Relaxed structures: SbBiSeTe2

Sheets with different numbers of (0001) layers were taken from layered SbBiSeTe2, stacked as in the bulk. Each sheet stands free in vacuum, and its atoms and in-plane lattice relaxed.

A sheet of SbBiSeTe2 (R3m), 1 layer, relaxed in PBE+D3(BJ) (VASP):
5
Lattice="4.2181 0 0 -2.109 3.653 0 0 0 20.1307" pbc="T T F"
Te 2.109 1.218 6.476
Bi 0 0 8.287
Se 0 2.435 10.165
Sb 2.109 1.218 11.927
Te 0 0 13.656

A sheet of SbBiSeTe2 (R3m), 2 layers, relaxed in PBE+D3(BJ) (VASP):
10
Lattice="4.2291 0 0 -2.1146 3.6625 0 0 0 29.9802" pbc="T T F"
Te 2.115 1.221 6.464
Bi 0 0 8.268
Se 0 2.442 10.14
Sb 2.115 1.221 11.891
Te 0 0 13.622
Te 0 2.442 16.356
Bi 2.115 1.221 18.172
Se 0 0 20.04
Sb 0 2.442 21.796
Te 2.115 1.221 23.518

A sheet of SbBiSeTe2 (R3m), 3 layers, relaxed in PBE+D3(BJ) (VASP):
15
Lattice="4.2338 0 0 -2.1169 3.6666 0 0 0 39.8297" pbc="T T F"
Te 2.117 1.222 6.471
Bi 0 0 8.272
Se 0 2.444 10.142
Sb 2.117 1.222 11.888
Te 0 0 13.618
Te 0 2.444 16.339
Bi 2.117 1.222 18.15
Se 0 0 20.014
Sb 0 2.444 21.761
Te 2.117 1.222 23.488
Te 0 0 26.211
Bi 0 2.444 28.025
Se 2.117 1.222 29.888
Sb 0 0 31.643
Te 0 2.444 33.362
